Relaxed structures: PtS

In PtS, one S atom in 16 was replaced by C or Ge. All runs used one cell of 32 atoms, in which the atoms and the lattice relaxed.

PtS (P42/mmc), relaxed in SG4 (VASP):
{"group": "P4_2/mmc", "cell": {"a": 3.466, "c": 6.062}, "sites": [["Pt", "2c", 0, 0.5, 0], ["S", "2e", 0, 0, 0.25]]}

C substituting for S in PtS (P42/mmc), 1 in 16, relaxed in r2SCAN (our DFT code):
{"group": "I-42m", "cell": {"a": 9.719, "c": 12.335}, "sites": [["C", "2b", 0, 0, 0.5], ["Pt", "8i", 0.1069, 0.1069, 0.385], ["Pt", "8i", 0.1296, 0.1296, 0.8768], ["Pt", "16j", 0.1249, 0.3745, 0.626], ["S", "2a", 0, 0, 0], ["S", "4c", 0, 0.5, 0], ["S", "4d", 0, 0.5, 0.25], ["S", "4e", 0, 0, 0.2417], ["S", "8i", 0.2425, 0.2425, 0.5006], ["S", "8i", 0.2445, 0.2445, 0.2531]]}

C substituting for S in PtS (P42/mmc), 1 in 16, relaxed in PBEsol (our DFT code):
{"group": "I-42m", "cell": {"a": 9.643, "c": 12.281}, "sites": [["C", "2b", 0, 0, 0.5], ["Pt", "8i", 0.1067, 0.1067, 0.3848], ["Pt", "8i", 0.1299, 0.1299, 0.8771], ["Pt", "16j", 0.1252, 0.3746, 0.626], ["S", "2a", 0, 0, 0], ["S", "4c", 0, 0.5, 0], ["S", "4d", 0, 0.5, 0.25], ["S", "4e", 0, 0, 0.2406], ["S", "8i", 0.242, 0.242, 0.5004], ["S", "8i", 0.2436, 0.2436, 0.2536]]}

C substituting for S in PtS (P42/mmc), 1 in 16, relaxed in SG4 (VASP):
{"group": "I-42m", "cell": {"a": 9.605, "c": 12.28}, "sites": [["C", "2b", 0, 0, 0.5], ["Pt", "8i", 0.1067, 0.1067, 0.3844], ["Pt", "8i", 0.13, 0.13, 0.8773], ["Pt", "16j", 0.1251, 0.3744, 0.626], ["S", "2a", 0, 0, 0], ["S", "4c", 0, 0.5, 0], ["S", "4d", 0, 0.5, 0.25], ["S", "4e", 0, 0, 0.2401], ["S", "8i", 0.2417, 0.2417, 0.5003], ["S", "8i", 0.2434, 0.2434, 0.2538]]}

Ge substituting for S in PtS (P42/mmc), 1 in 16, spin-polarized, relaxed in r2SCAN (our DFT code):
{"group": "I-42m", "cell": {"a": 9.853, "c": 12.395}, "sites": [["Ge", "2b", 0, 0, 0.5], ["Pt", "8i", 0.1227, 0.1227, 0.3661], ["Pt", "8i", 0.1256, 0.1256, 0.8766], ["Pt", "16j", 0.1199, 0.3702, 0.6235], ["S", "2a", 0, 0, 0], ["S", "4c", 0, 0.5, 0], ["S", "4d", 0, 0.5, 0.25], ["S", "4e", 0, 0, 0.243], ["S", "8i", 0.2434, 0.2434, 0.7455], ["S", "8i", 0.2448, 0.2448, 0.4972]]}

Ge substituting for S in PtS (P42/mmc), 1 in 16, spin-polarized, relaxed in PBEsol (our DFT code) (doubtful):
{"group": "I-42m", "cell": {"a": 9.781, "c": 12.329}, "sites": [["Ge", "2b", 0, 0, 0.5], ["Pt", "8i", 0.1237, 0.1237, 0.366], ["Pt", "8i", 0.1256, 0.1256, 0.8768], ["Pt", "16j", 0.1191, 0.3694, 0.6235], ["S", "2a", 0, 0, 0], ["S", "4c", 0, 0.5, 0], ["S", "4d", 0, 0.5, 0.25], ["S", "4e", 0, 0, 0.2435], ["S", "8i", 0.2432, 0.2432, 0.7454], ["S", "8i", 0.2448, 0.2448, 0.4972]]}
